Relaxed structures: PrC3O6H3

One point defect at a time was put into PrC3O6H3: H vacancy; O vacancy (2-fold site); F interstitial. The perfect cell has 26 atoms. Its lattice was held, and the atoms relaxed.

PrC3O6H3 (R3m), spin-polarized, relaxed in PBEsol:
{"group": "R3m", "cell": {"a": 10.594, "c": 4.046}, "sites": [["C", "9b", 0.0273, 0.5136, 0.1357], ["H", "9b", 0.1716, 0.3431, 0.2071], ["O", "9b", 0.0845, 0.169, 0.5182], ["O", "9b", 0.1998, 0.3997, 0.6951], ["Pr", "3a", 0, 0, 0.0143]]}

A neutral O vacancy (2-fold site) in PrC3O6H3 (R3m), 26-atom cell, spin-polarized, relaxed in PBEsol:
25
Lattice="0 -6.1165 -2.6971 5.2971 -3.0583 2.6971 -5.2971 -3.0583 2.6971" pbc="T T T"
C -2.448 -7.512 -0.859
C -0.015 -3.298 -0.859
O -1.347 -6.884 -0.676
O -0.009 -4.566 -0.676
C 2.794 -7.73 -0.475
Pr 5.187 -9.111 -0.055
O -3.196 -7.933 0.056
O 1.823 -7.169 0.074
O -0.024 -2.44 0.056
C -0.095 -9.421 0.5
C -2.871 -4.459 0.503
C 2.814 -4.382 0.5
O -0.183 -8.581 1.424
Pr 0.005 -6.12 1.358
O -2.136 -4.883 1.421
O 2.043 -4.726 1.424
H 2.724 -7.69 2.143
H -2.763 -7.643 2.141
H -0.06 -2.96 2.141
O -1.362 -6.861 3.385
O 1.332 -6.885 3.376
O -0.036 -4.565 3.385
H -0.025 -9.071 3.477
H 2.546 -4.618 3.477
H -2.576 -4.629 3.787

A neutral F interstitial in PrC3O6H3 (R3m), 26-atom cell, spin-polarized, relaxed in PBEsol:
27
Lattice="0 -6.1165 -2.6971 5.2971 -3.0583 2.6971 -5.2971 -3.0583 2.6971" pbc="T T T"
C 0.271 -3.471 -1.009
C 2.424 -7.599 -0.853
O 0.066 -4.713 -0.758
O 1.31 -7.013 -0.633
C -2.693 -7.172 -0.336
O 0.72 -2.645 -0.193
O 3.229 -7.968 0.038
O -3.269 -8.213 0.058
O -1.626 -6.764 0.199
C 2.989 -4.552 0.372
C -0.03 -9.356 0.515
C -2.643 -4.127 0.494
F -1.387 -1.551 0.52
O 2.158 -4.838 1.255
O 0.145 -8.515 1.429
Pr 0.104 -6.007 1.359
O -1.907 -4.458 1.445
H 2.151 -9.614 1.567
H -2.445 -8.012 2.044
H 3.031 -7.274 2.15
H -0.256 -2.884 2.185
H 0.037 -9.254 3.347
O -1.283 -6.863 3.252
O 1.446 -6.771 3.308
O 0.053 -4.503 3.382
H -2.607 -4.712 3.477
Pr 0.009 -6.297 5.287
